Relaxed structures: In3AlPAs3

In In3AlPAs3, every P atom was replaced by N or Sb. Each began in the structure of In3AlPAs3, and the atoms and the lattice relaxed within its symmetry.

In3AlPAs3 (P3m1), relaxed in MS2 (GPAW):
{"group": "P3m1", "cell": {"a": 4.185, "c": 13.774}, "sites": [["Al", "1a", 0, 0, 0.2551], ["As", "1a", 0, 0, 0.9398], ["As", "1c", "2/3", "1/3", 0.201], ["As", "1c", "2/3", "1/3", 0.6801], ["In", "1a", 0, 0, 0.7492], ["In", "1c", "2/3", "1/3", 0.0092], ["In", "1c", "2/3", "1/3", 0.4893], ["P", "1a", 0, 0, 0.4273]]}

In3AlPAs3 (P3m1), relaxed in PBE+D3(BJ) (SIESTA):
{"group": "P3m1", "cell": {"a": 4.208, "c": 13.867}, "sites": [["Al", "1a", 0, 0, 0.2549], ["As", "1a", 0, 0, 0.9401], ["As", "1c", "2/3", "1/3", 0.2022], ["As", "1c", "2/3", "1/3", 0.6795], ["In", "1a", 0, 0, 0.7493], ["In", "1c", "2/3", "1/3", 0.0102], ["In", "1c", "2/3", "1/3", 0.4884], ["P", "1a", 0, 0, 0.4265]]}

In3AlNAs3 (P3m1), relaxed in PBE+D3(BJ) (SIESTA):
{"group": "P3m1", "cell": {"a": 4.064, "c": 13.374}, "sites": [["Al", "1a", 0, 0, 0.2822], ["As", "1a", 0, 0, 0.9393], ["As", "1c", "2/3", "1/3", 0.2179], ["As", "1c", "2/3", "1/3", 0.6623], ["In", "1a", 0, 0, 0.7422], ["In", "1c", "2/3", "1/3", 0.0203], ["In", "1c", "2/3", "1/3", 0.4631], ["N", "1a", 0, 0, 0.4238]]}

In3AlSbAs3 (P3m1), relaxed in MS2 (GPAW):
{"group": "P3m1", "cell": {"a": 4.286, "c": 14.204}, "sites": [["Al", "1a", 0, 0, 0.2388], ["As", "1a", 0, 0, 0.9399], ["As", "1c", "2/3", "1/3", 0.1901], ["As", "1c", "2/3", "1/3", 0.6916], ["In", "1a", 0, 0, 0.7541], ["In", "1c", "2/3", "1/3", 0.0031], ["In", "1c", "2/3", "1/3", 0.5071], ["Sb", "1a", 0, 0, 0.4263]]}

In3AlSbAs3 (P3m1), relaxed in PBE+D3(BJ) (SIESTA):
{"group": "P3m1", "cell": {"a": 4.317, "c": 14.301}, "sites": [["Al", "1a", 0, 0, 0.2381], ["As", "1a", 0, 0, 0.9404], ["As", "1c", "2/3", "1/3", 0.1913], ["As", "1c", "2/3", "1/3", 0.6915], ["In", "1a", 0, 0, 0.7545], ["In", "1c", "2/3", "1/3", 0.004], ["In", "1c", "2/3", "1/3", 0.5067], ["Sb", "1a", 0, 0, 0.4246]]}
